Relaxed structures: In3AlP2N2

The N and P atoms of In3AlP2N2 were arranged in different patterns on the sites that they share. All patterns used one cell of 16 atoms with 8 of these sites, and the atoms and the lattice relaxed.

In3AlP2N2 (Ima2), relaxed in PBE:
{"group": "Ima2", "cell": {"a": 7.591, "b": 7.59, "c": 10.799}, "sites": [["Al", "4b", 0.25, 0.5312, 0.7657], ["In", "4b", 0.25, 0.5194, 0.238], ["In", "8c", 0.017, 0.7315, 0.9997], ["N", "4a", 0, 0, 0.6241], ["N", "4b", 0.25, 0.7348, 0.8681], ["P", "4a", 0, 0, 0.1386], ["P", "4b", 0.25, 0.2397, 0.3661]]}

In3AlP2N2 (Cm), relaxed in PBE:
{"group": "Cm", "cell": {"a": 13.076, "b": 7.565, "c": 7.654, "beta": 124.65}, "sites": [["Al", "2a", 0.0153, 0, 0.0442], ["Al", "2a", 0.4826, 0.5, 0.4444], ["In", "2a", 0.0078, 0.5, 0.0309], ["In", "2a", 0.4929, 0, 0.4716], ["In", "4b", 0.238, 0.2542, 0.4629], ["In", "4b", 0.2588, 0.2446, 0.0296], ["N", "2a", 0.3752, 0, 0.1277], ["N", "2a", 0.3954, 0.5, 0.1412], ["N", "4b", 0.1135, 0.2261, 0.1163], ["P", "2a", 0.3778, 0, 0.6353], ["P", "2a", 0.3912, 0.5, 0.6368], ["P", "4b", 0.1206, 0.2326, 0.6251]]}

In3AlP2N2 (Imm2), relaxed in PBE:
{"group": "Imm2", "cell": {"a": 7.606, "b": 7.641, "c": 10.817}, "sites": [["Al", "2a", 0, 0, 0.0313], ["Al", "2b", 0, 0.5, 0.9944], ["In", "2a", 0, 0, 0.4805], ["In", "2b", 0, 0.5, 0.4915], ["In", "8e", 0.2302, 0.2293, 0.2496], ["N", "4c", 0.2218, 0, 0.121], ["N", "4d", 0, 0.2494, 0.375], ["P", "4c", 0.2401, 0.5, 0.1203], ["P", "4d", 0, 0.2419, 0.8857]]}
